Relaxed structures: Ag2GeS3

In Ag2GeS3, a fraction x of the Ge atoms was replaced by Si. Every composition used one cell of 12 atoms with 2 of these sites, and the atoms and the lattice relaxed.

Ag2GeS3 (Imm2), relaxed in r2SCAN (our DFT code):
{"group": "Imm2", "cell": {"a": 3.762, "b": 11.745, "c": 6.041}, "sites": [["Ag", "4d", 0, 0.3424, 0.9976], ["Ge", "2a", 0, 0, 0.9692], ["S", "2b", 0, 0.5, 0.7068], ["S", "4d", 0, 0.1577, 0.7813]]}

Ag2GeS3 (started in Imm2), relaxed in PBEsol (our DFT code) (doubtful: it relaxed to a cell whose proportions differ from the given one's by over 8%):
{"group": "Cm", "cell": {"a": 6.974, "b": 11.634, "c": 3.814, "beta": 123.15}, "sites": [["Ag", "4b", 0.0011, 0.341, 0.0013], ["Ge", "2a", 0.4708, 0.5, 0.9707], ["S", "2a", 0.2132, 0, 0.713], ["S", "4b", 0.2737, 0.3398, 0.7737]]}

Ag2GeS3 (started in Imm2), relaxed in LDA (CP2K):
{"group": "Cm", "cell": {"a": 6.91, "b": 11.479, "c": 3.798, "beta": 123.34}, "sites": [["Ag", "4b", 0.4971, 0.1581, 0.9972], ["Ge", "2a", 0.0293, 0, 0.0292], ["S", "2a", 0.2888, 0.5, 0.2886], ["S", "4b", 0.227, 0.1605, 0.2271]]}

Ag4SiGeS6 (Cm), relaxed in LDA (CP2K):
{"group": "Cm", "cell": {"a": 6.922, "b": 11.34, "c": 6.924, "beta": 115.61}, "sites": [["Ag", "4b", 0.0043, 0.3452, 0.0032], ["Ag", "4b", 0.4966, 0.3472, 0.4956], ["Ge", "2a", 0.4805, 0, 0.5185], ["S", "2a", 0.3442, 0, 0.1403], ["S", "2a", 0.3586, 0.5, 0.6572], ["S", "4b", 0.3868, 0.1633, 0.6124], ["S", "4b", 0.394, 0.3439, 0.1069], ["Si", "2a", 0.487, 0.5, 0.0142]]}

Ag2SiS3 (Imm2), relaxed in r2SCAN (our DFT code):
{"group": "Imm2", "cell": {"a": 3.617, "b": 11.456, "c": 6.12}, "sites": [["Ag", "4d", 0, 0.1503, 0.9967], ["S", "2a", 0, 0, 0.69], ["S", "4d", 0, 0.345, 0.7919], ["Si", "2b", 0, 0.5, 0.9663]]}

Ag2SiS3 (started in Imm2), relaxed in PBEsol (our DFT code) (doubtful: it relaxed to a cell whose proportions differ from the given one's by over 8%):
{"group": "Cm", "cell": {"a": 6.979, "b": 11.341, "c": 3.627, "beta": 121.31}, "sites": [["Ag", "4b", 0.4987, 0.1503, 0.9988], ["S", "2a", 0.195, 0, 0.6949], ["S", "4b", 0.2876, 0.3422, 0.7876], ["Si", "2a", 0.466, 0.5, 0.9659]]}

Ag2SiS3 (started in Imm2), relaxed in LDA (CP2K):
{"group": "Cm", "cell": {"a": 6.95, "b": 11.135, "c": 3.6, "beta": 121.19}, "sites": [["Ag", "4b", 0.0016, 0.3527, 0.0018], ["S", "2a", 0.1916, 0, 0.6915], ["S", "4b", 0.2872, 0.3402, 0.7872], ["Si", "2a", 0.4644, 0.5, 0.9643]]}
